Relaxed structures: CaGe2O5

The amount of Nb in CaGe2O5 was varied, by putting it in place of one Ca atom in cells of 48 and 32 atoms. In each cell the atoms and the lattice relaxed.

Nb substituting for Ca in CaGe2O5 (P-1), 16.7% Nb, spin-polarized, relaxed in r2SCAN (doubtful: the result may have an error that comes from the set-up or the analysis):
48
Lattice="3.0648 -2.9914 -6.3704 -3.9635 2.2885 -6.3584 9.2931 5.3318 -0.0512" pbc="T T T"
Ge -0.899 -0.698 -12.717
Ca 4.944 2.386 -11.264
O 8.512 3.703 -11.203
Ge 1.907 0.445 -11.113
O 5.98 4.27 -10.163
O 1.327 1.81 -10.135
Ge 7.67 3.462 -9.584
O 4.539 -0.164 -9.064
O -0.885 -0.184 -9.002
O 3.852 2.609 -9.014
O 9.356 2.672 -9.019
Ge -1.328 1.166 -7.991
Ge 4.096 1.18 -8.018
O 1.348 3.22 -7.984
O 6.819 3.27 -7.977
Ca 4.939 4.551 -7.904
Ca 1.064 -0.789 -7.824
O 8.067 0.917 -7.107
O 6.491 6.262 -7.107
O 2.684 0.854 -6.999
O 5.445 1.215 -6.902
O -0.032 1.179 -6.779
Ge 1.494 2.324 -6.398
Ge 6.934 2.321 -6.417
O 8.507 3.438 -5.992
O 3.015 3.458 -5.992
O 4.497 -1.722 -5.885
O 0.328 3.698 -5.658
O 5.797 3.717 -5.699
O 1.965 -1.511 -5.578
Ca 7.303 5.376 -4.908
Nb 3.341 0.077 -4.81
O 1.674 1.325 -4.792
O 7.033 1.389 -4.835
Ge 4.317 3.413 -4.8
Ge 9.761 3.444 -4.752
O 4.422 1.896 -3.899
O -0.945 1.98 -3.779
O 3.888 4.721 -3.712
O 9.283 4.779 -3.72
Ge 0.709 1.15 -3.166
Ge 6.168 1.172 -3.235
O 2.484 0.301 -2.673
O 6.874 2.876 -2.717
Ge 6.453 4.221 -1.671
O -0.119 0.941 -1.552
Ca 3.483 2.282 -1.539
O 7.749 4.242 -0.47

Nb substituting for Ca in CaGe2O5 (P-1), 16.7% Nb, spin-polarized, relaxed in PBEsol (doubtful: the result may have an error that comes from the set-up or the analysis):
48
Lattice="3.0618 -2.9894 -6.3707 -3.9665 2.3037 -6.3698 9.2794 5.3271 -0.0528" pbc="T T T"
Ge -0.906 -0.678 -12.728
Ca 4.938 2.4 -11.283
O 8.512 3.701 -11.217
Ge 1.886 0.465 -11.12
O 5.956 4.276 -10.164
O 1.275 1.837 -10.15
Ge 7.657 3.466 -9.595
O 4.555 -0.163 -9.072
O -0.86 -0.177 -9.018
O 3.846 2.613 -9.032
O 9.353 2.678 -9.037
Ge -1.327 1.177 -8.011
Ge 4.091 1.183 -8.02
O 1.321 3.237 -7.995
O 6.791 3.287 -7.984
Ca 4.92 4.554 -7.905
Ca 1.047 -0.791 -7.809
O 8.049 0.904 -7.116
O 6.469 6.263 -7.126
O 2.678 0.839 -6.988
O 5.438 1.206 -6.889
O -0.045 1.177 -6.769
Ge 1.487 2.336 -6.405
Ge 6.928 2.324 -6.423
O 8.51 3.449 -6.025
O 3.015 3.483 -6.024
O 4.48 -1.687 -5.897
O 0.321 3.725 -5.665
O 5.799 3.735 -5.703
O 1.972 -1.488 -5.567
Ca 7.298 5.391 -4.931
Nb 3.331 0.086 -4.819
O 1.687 1.32 -4.796
O 7.047 1.385 -4.838
Ge 4.307 3.416 -4.809
Ge 9.744 3.442 -4.749
O 4.399 1.888 -3.906
O -0.964 1.993 -3.775
O 3.857 4.724 -3.713
O 9.238 4.778 -3.718
Ge 0.7 1.155 -3.168
Ge 6.158 1.172 -3.239
O 2.496 0.299 -2.698
O 6.89 2.872 -2.723
Ge 6.446 4.221 -1.677
O -0.142 0.952 -1.553
Ca 3.472 2.279 -1.533
O 7.73 4.228 -0.448

Nb substituting for Ca in CaGe2O5 (P-1), 16.7% Nb, spin-polarized, relaxed in r2SCAN+D3(BJ) (doubtful: the result may have an error that comes from the set-up or the analysis):
48
Lattice="3.0322 -2.9879 -6.3383 -3.9675 2.2976 -6.3541 9.2219 5.2931 -0.0223" pbc="T T T"
Ge -0.937 -0.687 -12.684
Ca 4.887 2.388 -11.239
Ge 1.858 0.444 -11.062
O 8.417 3.677 -11.149
O 1.267 1.807 -10.094
O 5.894 4.251 -10.1
Ge 7.583 3.438 -9.532
O -0.893 -0.173 -8.987
O 4.495 -0.17 -9.026
O 3.793 2.597 -8.988
O 9.265 2.643 -8.976
Ge -1.351 1.172 -7.981
Ge 4.038 1.175 -7.991
O 1.298 3.215 -7.951
O 6.74 3.254 -7.925
Ca 1.015 -0.798 -7.771
Ca 4.852 4.515 -7.843
O 7.973 0.893 -7.078
O 6.388 6.225 -7.09
O 2.618 0.846 -6.988
O 5.358 1.21 -6.843
O -0.089 1.188 -6.735
Ge 1.459 2.318 -6.372
Ge 6.863 2.3 -6.375
O 2.995 3.441 -5.987
O 8.449 3.405 -5.965
O 4.484 -1.73 -5.874
O 0.318 3.696 -5.622
O 5.751 3.701 -5.645
O 1.952 -1.511 -5.541
Ca 7.247 5.362 -4.897
Nb 3.318 0.074 -4.787
O 1.647 1.323 -4.775
O 6.974 1.365 -4.803
Ge 4.266 3.395 -4.763
Ge 9.673 3.409 -4.695
O 4.377 1.883 -3.861
O -0.961 1.982 -3.759
O 3.823 4.704 -3.687
O 9.187 4.747 -3.678
Ge 0.689 1.15 -3.156
Ge 6.117 1.156 -3.204
O 2.459 0.294 -2.667
O 6.833 2.849 -2.692
Ge 6.397 4.194 -1.658
O -0.131 0.944 -1.544
Ca 3.428 2.251 -1.493
O 7.665 4.214 -0.426

Nb substituting for Ca in CaGe2O5 (P-1), 25% Nb, spin-polarized, relaxed in r2SCAN (doubtful: the result may have an error that comes from the set-up or the analysis):
32
Lattice="3.9036 5.3046 -0.0466 3.1356 -2.9883 -6.4318 -3.9231 2.2372 -6.3332" pbc="T T T"
Ge -0.775 -0.73 -12.752
O 0.597 0.556 -12.247
O 3.204 3.634 -11.221
O 1.471 1.73 -10.148
Ge 2.32 3.398 -9.625
O -0.911 -0.205 -9.044
O -1.376 2.577 -8.995
O 3.974 2.587 -9.028
Ca 1.17 -0.788 -7.962
Ge -1.245 1.139 -7.972
Ge 4.21 1.145 -8.044
O 1.447 3.177 -8.02
Ca -0.317 4.6 -7.982
O 2.814 0.824 -7.005
O 5.598 1.216 -6.978
O 1.223 6.222 -7.022
O 0.118 1.093 -6.852
Ge 1.573 2.285 -6.433
O 3.081 3.455 -6.007
O 1.992 -1.521 -5.667
O 0.357 3.652 -5.72
Nb 3.401 0.059 -4.84
O 1.732 1.296 -4.813
Ge -1.107 3.393 -4.767
Ge 4.398 3.413 -4.841
Ca 1.905 5.276 -4.824
O 4.506 1.867 -3.985
O -0.902 1.911 -3.829
O 3.982 4.663 -3.676
Ge 0.774 1.124 -3.175
O 1.51 2.843 -2.732
O -0.076 0.95 -1.571

Nb substituting for Ca in CaGe2O5 (P-1), 25% Nb, spin-polarized, relaxed in PBEsol (doubtful: the result may have an error that comes from the set-up or the analysis):
32
Lattice="3.9106 5.3007 -0.0538 3.1527 -2.9859 -6.4446 -3.9172 2.2347 -6.3322" pbc="T T T"
Ge -0.751 -0.726 -12.759
O 0.591 0.599 -12.257
O 3.247 3.616 -11.235
O 1.456 1.729 -10.152
Ge 2.339 3.392 -9.641
O -0.883 -0.204 -9.068
O -1.339 2.58 -9.017
O 4.003 2.584 -9.04
Ca 1.187 -0.787 -7.982
Ge -1.222 1.138 -7.98
Ge 4.236 1.134 -8.049
O 1.452 3.189 -8.033
Ca -0.289 4.617 -8.008
O 2.844 0.804 -6.989
O 5.638 1.189 -6.987
O 1.254 6.217 -7.017
O 0.153 1.069 -6.863
Ge 1.589 2.287 -6.444
O 3.092 3.478 -6.03
O 2.008 -1.502 -5.676
O 0.358 3.662 -5.739
Ge 4.414 3.411 -4.858
Nb 3.408 0.061 -4.848
O 1.76 1.278 -4.821
Ge -1.11 3.397 -4.774
Ca 1.912 5.262 -4.821
O 4.506 1.847 -4.011
O -0.911 1.902 -3.835
O 3.985 4.64 -3.661
Ge 0.78 1.118 -3.179
O 1.532 2.841 -2.748
O -0.088 0.959 -1.573

Nb substituting for Ca in CaGe2O5 (P-1), 25% Nb, spin-polarized, relaxed in r2SCAN+D3(BJ) (doubtful: the result may have an error that comes from the set-up or the analysis):
32
Lattice="3.8771 5.2802 -0.0377 3.1138 -2.9847 -6.4061 -3.9221 2.2354 -6.3211" pbc="T T T"
Ge -0.795 -0.729 -12.717
O 0.586 0.553 -12.226
O 3.166 3.613 -11.183
O 1.434 1.715 -10.105
Ge 2.285 3.382 -9.59
O -0.915 -0.201 -9.026
O -1.392 2.573 -8.972
O 3.936 2.572 -9
Ge -1.257 1.137 -7.954
Ge 4.17 1.134 -8.017
O 1.415 3.165 -7.989
Ca 1.139 -0.793 -7.921
Ca -0.352 4.578 -7.944
O 2.772 0.81 -6.987
O 1.181 6.191 -7.008
O 5.542 1.203 -6.932
O 0.084 1.09 -6.81
Ge 1.55 2.272 -6.408
O 3.067 3.435 -5.999
O 0.351 3.642 -5.692
O 1.984 -1.52 -5.64
Nb 3.384 0.05 -4.822
O 1.715 1.29 -4.795
Ge 4.364 3.391 -4.812
Ca 1.889 5.26 -4.816
Ge -1.115 3.381 -4.749
O 4.476 1.851 -3.955
O -0.911 1.904 -3.811
O 3.942 4.639 -3.652
Ge 0.761 1.12 -3.165
O 1.5 2.834 -2.729
O -0.085 0.95 -1.565
